Relaxed structures: Pb3SeO6

Hydrostatic pressure was applied to Pb3SeO6. The atoms and the lattice relaxed at each pressure.

Pb3SeO6 (Cmcm), at 1.5 GPa, relaxed in r2SCAN+rVV10:
{"group": "Cmcm", "cell": {"a": 10.444, "b": 11.75, "c": 5.838}, "sites": [["O", "8e", 0.1389, 0, 0], ["O", "8f", 0, 0.2864, 0.5186], ["O", "8g", 0.1322, 0.4422, 0.75], ["Pb", "4c", 0, 0.105, 0.25], ["Pb", "8g", 0.2477, 0.1071, 0.75], ["Se", "4c", 0, 0.365, 0.75]]}

Pb3SeO6 (Cmcm), at 1.5 GPa, relaxed in rVV10:
{"group": "Cmcm", "cell": {"a": 10.577, "b": 11.915, "c": 5.938}, "sites": [["O", "8e", 0.14, 0, 0], ["O", "8f", 0, 0.2802, 0.5167], ["O", "8g", 0.1346, 0.4363, 0.75], ["Pb", "4c", 0, 0.1041, 0.25], ["Pb", "8g", 0.2492, 0.3933, 0.25], ["Se", "4c", 0, 0.3596, 0.75]]}

Pb3SeO6 (Cmcm), at 3 GPa, relaxed in r2SCAN+rVV10:
{"group": "Cmcm", "cell": {"a": 10.384, "b": 11.502, "c": 5.798}, "sites": [["O", "8e", 0.1392, 0, 0], ["O", "8f", 0, 0.2882, 0.5173], ["O", "8g", 0.1332, 0.4463, 0.75], ["Pb", "4c", 0, 0.1063, 0.25], ["Pb", "8g", 0.2454, 0.1124, 0.75], ["Se", "4c", 0, 0.3686, 0.75]]}

Pb3SeO6 (Cmcm), at 3 GPa, relaxed in rVV10:
{"group": "Cmcm", "cell": {"a": 10.508, "b": 11.649, "c": 5.895}, "sites": [["O", "8e", 0.1403, 0, 0], ["O", "8f", 0, 0.2823, 0.5153], ["O", "8g", 0.1358, 0.4407, 0.75], ["Pb", "4c", 0, 0.1053, 0.25], ["Pb", "8g", 0.2483, 0.1126, 0.75], ["Se", "4c", 0, 0.3637, 0.75]]}

Pb3SeO6 (Cmcm), at 6 GPa, relaxed in r2SCAN+rVV10:
{"group": "Cmcm", "cell": {"a": 10.274, "b": 11.13, "c": 5.733}, "sites": [["O", "8e", 0.1399, 0, 0], ["O", "8f", 0, 0.2913, 0.5151], ["O", "8g", 0.1349, 0.4529, 0.75], ["Pb", "4c", 0, 0.108, 0.25], ["Pb", "8g", 0.242, 0.121, 0.75], ["Se", "4c", 0, 0.3746, 0.75]]}

Pb3SeO6 (Cmcm), at 6 GPa, relaxed in rVV10:
{"group": "Cmcm", "cell": {"a": 10.394, "b": 11.242, "c": 5.824}, "sites": [["O", "8e", 0.1409, 0, 0], ["O", "8f", 0, 0.2859, 0.5128], ["O", "8g", 0.1379, 0.4479, 0.75], ["Pb", "4c", 0, 0.1068, 0.25], ["Pb", "8g", 0.2447, 0.122, 0.75], ["Se", "4c", 0, 0.3707, 0.75]]}
